Relaxed structures: Co2PBr

Films of Co2PBr with (11-20) faces were cut to different thicknesses. Each has the bulk's composition, and bare surfaces. Indices refer to the conventional cell of the ordered crystal (P-6m2). The in-plane lattice was held at the bulk's, and all atoms relaxed.

Co2PBr (P-6m2), relaxed in PBEsol (Quantum ESPRESSO):
{"group": "P-6m2", "cell": {"a": 3.204, "c": 6.185}, "sites": [["Br", "1d", "1/3", "2/3", 0.5], ["Co", "2g", 0, 0, 0.1943], ["P", "1e", "2/3", "1/3", 0]]}

The (11-20) surface of Co2PBr (P-6m2), 4.8 Å film, spin-polarized, relaxed in PBEsol (Quantum ESPRESSO):
12
Lattice="6.1855 0 0 0 5.5496 0 0 0 16.2079" pbc="T T F"
Br 3.093 1.75 5.659
P 0 4.359 6.446
Co 1.253 2.688 6.876
Co 4.933 2.688 6.876
P 0 1.442 8.104
Br 3.093 4.059 8.104
Co 1.153 5.188 8.104
Co 5.032 5.188 8.104
Co 1.253 2.688 9.332
Co 4.933 2.688 9.332
P 0 4.359 9.762
Br 3.093 1.75 10.549

The (11-20) surface of Co2PBr (P-6m2), 6.4 Å film, relaxed in PBEsol (Quantum ESPRESSO):
16
Lattice="6.1855 0 0 0 5.5496 0 0 0 17.8118" pbc="T T F"
Br 3.093 1.518 5.966
P 0 4.221 6.515
Co 1.431 2.806 7.184
Co 4.754 2.806 7.184
Co 1.171 5.335 7.956
Co 5.014 5.335 7.956
P 0 1.616 8.235
Br 3.093 4.112 8.186
Br 3.093 1.337 9.626
P 0 4.391 9.577
Co 1.171 2.56 9.856
Co 5.014 2.56 9.856
Co 1.431 0.031 10.628
Co 4.754 0.031 10.628
P 0 1.446 11.297
Br 3.093 4.293 11.846

The (11-20) surface of Co2PBr (P-6m2), 8.0 Å film, relaxed in PBEsol (Quantum ESPRESSO):
20
Lattice="6.1855 0 0 0 5.5496 0 0 0 19.4157" pbc="T T F"
Br 3.093 1.707 5.737
P 0 4.283 6.534
Co 1.39 2.783 7.097
Co 4.795 2.783 7.097
Br 3.093 4.053 8.06
Co 1.165 5.304 8.056
Co 5.021 5.304 8.056
P 0 1.593 8.179
Br 3.093 1.218 9.708
Co 1.189 2.641 9.708
Co 4.997 2.641 9.708
P 0 4.477 9.708
P 0 1.593 11.236
Br 3.093 4.053 11.355
Co 1.165 5.304 11.359
Co 5.021 5.304 11.359
Co 1.39 2.783 12.319
Co 4.795 2.783 12.319
P 0 4.283 12.882
Br 3.093 1.707 13.678

The (11-20) surface of Co2PBr (P-6m2), 9.6 Å film, relaxed in PBEsol (Quantum ESPRESSO):
24
Lattice="6.1855 0 0 0 5.5496 0 0 0 21.0197" pbc="T T F"
Br 3.093 1.658 5.804
P 0 4.358 6.528
Co 1.363 2.831 7.081
Co 4.823 2.831 7.081
Br 3.093 4.008 8.043
Co 1.172 5.32 8.082
Co 5.013 5.32 8.082
P 0 1.629 8.208
Br 3.093 1.137 9.621
Co 1.196 2.641 9.749
Co 4.99 2.641 9.749
P 0 4.474 9.72
P 0 1.699 11.299
Co 1.196 5.415 11.27
Co 4.99 5.415 11.27
Br 3.093 3.911 11.398
P 0 4.404 12.812
Co 1.172 2.545 12.937
Co 5.013 2.545 12.937
Br 3.093 1.234 12.977
Co 1.363 0.056 13.939
Co 4.823 0.056 13.939
P 0 1.584 14.492
Br 3.093 4.432 15.216
